Relaxed structures: TaWAs2

A uniaxial stress strained TaWAs2 along [001]. Positive strain is tensile. Indices refer to the conventional cell of the ordered crystal (Pmm2). On the hexagonal axes of the simpler crystal in which Ta and W aren't told apart, [001] is of the type <10-10>. The atoms and the rest of the lattice relaxed, so that the only stress is the imposed one.

TaWAs2 (Pmm2), relaxed in PBEsol (VASP):
{"group": "Pmm2", "cell": {"a": 3.348, "b": 3.397, "c": 5.799}, "sites": [["As", "1a", 0, 0, 0.33], ["As", "1c", 0.5, 0, 0.8371], ["Ta", "1d", 0.5, 0.5, 0.501], ["W", "1b", 0, 0.5, 0.9986]]}

TaWAs2 (Pmm2), -0.5% uniaxial strain along [001], relaxed in PBEsol (VASP):
{"group": "Pmm2", "cell": {"a": 3.351, "b": 3.403, "c": 5.77}, "sites": [["As", "1a", 0, 0, 0.3304], ["As", "1c", 0.5, 0, 0.8374], ["Ta", "1d", 0.5, 0.5, 0.5006], ["W", "1b", 0, 0.5, 0.9982]]}

TaWAs2 (Pmm2), -1% uniaxial strain along [001], relaxed in PBEsol (VASP):
{"group": "Pmm2", "cell": {"a": 3.355, "b": 3.409, "c": 5.741}, "sites": [["As", "1a", 0, 0, 0.3309], ["As", "1c", 0.5, 0, 0.8377], ["Ta", "1d", 0.5, 0.5, 0.5002], ["W", "1b", 0, 0.5, 0.9979]]}

TaWAs2 (Pmm2), -1.5% uniaxial strain along [001], relaxed in PBEsol (VASP):
{"group": "Pmm2", "cell": {"a": 3.358, "b": 3.414, "c": 5.712}, "sites": [["As", "1a", 0, 0, 0.3313], ["As", "1c", 0.5, 0, 0.8379], ["Ta", "1d", 0.5, 0.5, 0.4998], ["W", "1b", 0, 0.5, 0.9976]]}

TaWAs2 (Pmm2), -1.5% uniaxial strain along [001], other dimensions held, relaxed in PBEsol (VASP):
{"group": "Pmm2", "cell": {"a": 3.348, "b": 3.397, "c": 5.712}, "sites": [["As", "1a", 0, 0, 0.3311], ["As", "1c", 0.5, 0, 0.8378], ["Ta", "1d", 0.5, 0.5, 0.5], ["W", "1b", 0, 0.5, 0.9977]]}
